Computed properties of Bi2Sb2P3I3 (Cm)

The starting structure is that of Sb2Te3 (R-3m), with half of the Sb replaced by Bi and Te replaced by equal parts of P and I in one ordered arrangement.

Structure relaxed by PBE+D3(BJ) in the program GPAW.

Computing times, on virtual CPUs of a shared server
Method | k-points | One run
PBE+D3(BJ) (GPAW) | 8×5×8 | 6.6 min on 8 CPUs
One run is the wall time to compute the 10-atom cell from scratch, at fixed geometry with those k-points, plus any analysis of its bands, orbitals and charges, which differs between methods.

A machine-learned potential finds that this structure, once disturbed, distorts and gains at least 17 meV per atom. The density of states is a broadened average over interpolated bands, and can be 20% or more from the value at the Fermi level itself. The formation energy's elemental references include the I2 molecule and orthorhombic P.

The crystal is monoclinic (Cm). Its primitive cell in JSON:
{"lattice_angstrom": [[0.6837, -3.8287, 0.0], [0.8259, 0.1475, -7.1683], [10.3832, 3.8297, 0.0107]], "species": ["P", "P", "P", "Sb", "Sb", "I", "I", "I", "Bi", "Bi"], "fractional": [[0.1383, 0.2551, 0.2767], [0.9933, 0.1307, 0.9866], [0.8692, 0.7271, 0.7385], [0.5786, 0.0877, 0.1571], [0.1249, 0.6228, 0.2498], [0.2558, 0.142, 0.5115], [0.7295, 0.6433, 0.459], [0.5197, 0.591, 0.0394], [0.8872, 0.3579, 0.7744], [0.4035, 0.9424, 0.807]]}

In PBE+D3(BJ) it is unstable against its elements.

Method | Formation energy (eV/atom) | Volume per atom (Å³) | Density of states at E_F (states/eV per atom)
PBE+D3(BJ) | 0.029 | 30.38 | 0.33

It has no band gap in PBE+D3(BJ).